Crystal record: HgP2 (Cm)

The starting structure is a calculated one from the Alexandria database (agm002119510).

We optimised the atoms and lattice with plane-wave r2SCAN in our DFT code, keeping the symmetry. We then ran the hybrid HSE06 (VASP) and the hybrid HISS+SOC (our DFT code) on the result. For comparison we relaxed it with PBEsol (our DFT code).

Computing times, on virtual CPUs of a shared AMD EPYC server
Method | k-points | One run
r2SCAN (our DFT code) | 10×10×4 | 46 s on 1 CPU
r2SCAN (VASP) | 10×10×4 | not given
PBEsol (our DFT code) | 10×10×4 | 18 s on 1 CPU
MS-PBEl (VASP) | 10×10×4 | not given
r2SCAN+SOC (our DFT code) | 10×10×4 | 58 s on 1 CPU
HSE06 (VASP) | 5×5×2 | not given
HISS+SOC (our DFT code) | 5×5×2 | 2.7 min on 1 CPU
One run is the wall time to compute the 3-atom cell from scratch, at fixed geometry with those k-points, plus any analysis of its bands, orbitals and charges, which differs between methods. Semilocal runs correct the energies, forces and stresses of HSE06 (VASP) and HISS+SOC (our DFT code) for a coarse k-mesh, and a single run's time leaves them out.

To within 0.02 Å, the relaxed crystal has the higher symmetry R3m. In a test of crystals so near a higher symmetry, about one in twenty had stopped over 1 meV per atom short of its minimum. The formation energy's elemental references include orthorhombic P. HISS is a doubly range-separated hybrid on PBE, with exact exchange only at middle range. The HSE06 k-mesh is coarse, which can put its gap about 0.1 eV off.

The crystal is monoclinic (Cm). Its primitive cell in POSCAR format:
HgP2
1.0
1.6402 2.8409 -0.0009
-1.6402 2.8409 -0.0009
0 -1.8962 7.6496
P Hg
2 1
Direct
0.802 0.802 0.4059
0.5222 0.5222 0.5659
0.9984 0.9984 0.996

Property | Method and value
Band gap (eV) | r2SCAN gives 0.64, HSE06 gives 0.78, PBEsol gives 0.37, HISS+SOC gives 0.67
Formation energy (eV/atom) | r2SCAN gives 0.028, PBEsol gives 0.040
Volume per atom (Å³) | r2SCAN gives 23.76, PBEsol gives 21.81
Bulk modulus (GPa) | PBEsol gives 32
Harmonic-mean hole mass (m_e) | HSE06 gives 1.18, HISS+SOC gives 1.01
Shear modulus (GPa) | PBEsol gives 15
Highest TO phonon at Γ (cm⁻¹) | PBEsol gives 534

In r2SCAN the gap is indirect; the valence edge is mainly Hg s; the conduction edge is mainly P p. MS-PBEl in the program VASP disagrees on the harmonic-mean hole mass, giving 1.61 m_e.

At 0 K, PBEsol finds no imaginary vibration at the zone centre, though the machine-learned potential PET-OMat-S finds a vibration that is very soft or unstable. In r2SCAN it is unstable against its elements.